Relaxed structures: TiCuAl2

Films of TiCuAl2 with (100) faces were cut to different thicknesses. Each has the bulk's composition, and bare surfaces. Indices refer to the conventional cell of the ordered crystal (Pmn21). The in-plane lattice was held at the bulk's, and all atoms relaxed.

The (100) surface of TiCuAl2 (Pmn21), 4.1 Å film, relaxed in PBEsol (Quantum ESPRESSO):
8
Lattice="5.2746 0 0 0 5.3363 0 0 0 15.0603" pbc="T T F"
Al 3.857 4.729 6.324
Al 0.689 3.199 6.355
Cu 0.733 0.708 6.501
Ti 3.245 2.037 6.831
Ti 2.029 4.705 8.229
Cu 4.542 3.376 8.56
Al 4.586 0.531 8.706
Al 1.418 2.06 8.736

The (100) surface of TiCuAl2 (Pmn21), 6.2 Å film, relaxed in PBEsol (Quantum ESPRESSO):
12
Lattice="5.2746 0 0 0 5.3363 0 0 0 17.1206" pbc="T T F"
Al 3.732 4.699 6.311
Al 0.744 3.333 6.364
Cu 0.756 0.717 6.498
Ti 3.281 2.019 6.788
Al 4.587 0.438 8.56
Al 1.367 2.018 8.56
Cu 4.534 3.351 8.56
Ti 2.066 4.675 8.56
Ti 3.281 2.019 10.333
Cu 0.756 0.717 10.623
Al 0.744 3.333 10.756
Al 3.732 4.699 10.809

The (100) surface of TiCuAl2 (Pmn21), 8.2 Å film, relaxed in PBEsol (Quantum ESPRESSO):
16
Lattice="5.2746 0 0 0 5.3363 0 0 0 19.181" pbc="T T F"
Al 0.719 3.27 6.385
Al 3.784 4.719 6.361
Cu 0.762 0.71 6.521
Ti 3.31 2.065 6.616
Ti 2.038 4.645 8.495
Al 4.537 0.637 8.565
Al 1.541 1.974 8.561
Cu 4.51 3.326 8.565
Cu 0.765 0.658 10.616
Al 0.738 3.305 10.616
Al 3.734 4.642 10.62
Ti 3.237 1.976 10.686
Ti 1.965 4.733 12.565
Cu 4.512 3.378 12.66
Al 4.556 0.602 12.796
Al 1.49 2.051 12.82
